Relaxed structures: SiS2

A uniaxial stress strained SiS2 along [100]. Positive strain is tensile. The atoms and the rest of the lattice relaxed, so that the only stress is the imposed one.

SiS2 (I-42d), -1.5% uniaxial strain along [100], relaxed in PBEsol:
{"group": "I2_12_12_1", "cell": {"a": 5.419, "b": 5.464, "c": 8.711}, "sites": [["S", "4a", 0.2291, 0, 0.75], ["S", "4b", 0.25, 0.4777, 0.5], ["Si", "4c", 0, 0.25, 0.6254]]}

SiS2 (I-42d), -3% uniaxial strain along [100], relaxed in PBEsol:
{"group": "I2_12_12_1", "cell": {"a": 5.337, "b": 5.424, "c": 8.822}, "sites": [["S", "4a", 0.233, 0, 0.75], ["S", "4b", 0.25, 0.4803, 0.5], ["Si", "4c", 0, 0.25, 0.6258]]}

SiS2 (I-42d), -4.5% uniaxial strain along [100], relaxed in PBEsol:
{"group": "I2_12_12_1", "cell": {"a": 5.254, "b": 5.384, "c": 8.937}, "sites": [["S", "4a", 0.2369, 0, 0.75], ["S", "4b", 0.25, 0.4829, 0.5], ["Si", "4c", 0, 0.25, 0.6261]]}

SiS2 (I-42d), -4.5% uniaxial strain along [100], other dimensions held, relaxed in PBEsol:
{"group": "I2_12_12_1", "cell": {"a": 5.254, "b": 5.502, "c": 8.605}, "sites": [["S", "4a", 0.2384, 0, 0.75], ["S", "4b", 0.25, 0.4807, 0.5], ["Si", "4c", 0, 0.25, 0.6274]]}
